Monoclinic Sr2RuCuZn6 from first principles

The starting structure is a calculated one from the Alexandria database (agm004927051).

The geometry is from r2SCAN (our DFT code, 500 eV cutoff) under symmetry constraints. Values from the hybrid HSE06 (our DFT code), PBEsol (our DFT code) and the machine-learned potential PET-MAD-S 1.6 follow a separate relaxation.

Computing times, on virtual CPUs of a shared Intel Xeon server
Method | k-points | One run
r2SCAN (our DFT code) | 6×6×5 | 2.6 min on 2 CPUs
r2SCAN (VASP) | 6×6×5 | not given
PBEsol (our DFT code) | 6×6×5 | 3.4 min on 1 CPU
r2SCAN+SOC (our DFT code) | 6×6×5 | 4.5 min on 4 CPUs
HSE06 (our DFT code) | 6×6×5 | 3 min on 8 CPUs
HSE12s (our DFT code) | 6×6×5 | 3.4 min on 8 CPUs
PET-MAD-S 1.6 | n/a | under 1 s on 1 CPU
One run is the wall time to compute the 10-atom cell from scratch, at fixed geometry with those k-points, plus any analysis of its bands, orbitals and charges, which differs between methods.

The relaxed crystal lies within 0.1 Å of the higher symmetry R-3m. In a test of crystals so near a higher symmetry, about one in twenty had stopped over 1 meV per atom short of its minimum. HSE06 tends to make a metal's bands too wide and its moments too large, so a GGA is often nearer to measurement. The density of states is a broadened average over interpolated bands, and can be 20% or more from the value at the Fermi level itself.

The crystal is monoclinic (C2/m). Its primitive cell in fractional coordinates:
a, b, c = 6.426, 6.426, 6.817 Å; α, β, γ = 117.95°, 117.95°, 60.17°
Cu 0.5 0.5 0.5
Zn 0.2508 0.2508 0.3225
Zn 0.7492 0.7492 0.6775
Zn 0.8208 0.25 0.3229
Zn 0.1792 0.75 0.6771
Zn 0.75 0.1792 0.6771
Zn 0.25 0.8208 0.3229
Sr 0.2896 0.2896 0.8675
Sr 0.7104 0.7104 0.1325
Ru 0 0 0

At 0 K, PBEsol finds no imaginary vibration at the zone centre, though PET-MAD-S 1.6 finds a vibration that is very soft or unstable.

Property | r2SCAN | HSE06 | PBEsol | PET-MAD-S 1.6
Formation energy (eV/atom) | −0.176 | −0.157 | −0.112 | −0.202
Volume per atom (Å³) | 20.53 | 21.33 | 20.08 | 20.44
Bulk modulus (GPa) | n/a | n/a | 65 | 63
Density of states at E_F (states/eV per atom) | 0.41 | 0.32 | 0.49 | n/a
Shear modulus (GPa) | n/a | n/a | 24 | 21
Debye temperature from elasticity (K) | n/a | n/a | 243 | 232
Highest phonon at Γ (cm⁻¹) | n/a | n/a | 298 | 284

It has no band gap in r2SCAN. It has none in HSE06 or HSE12s either.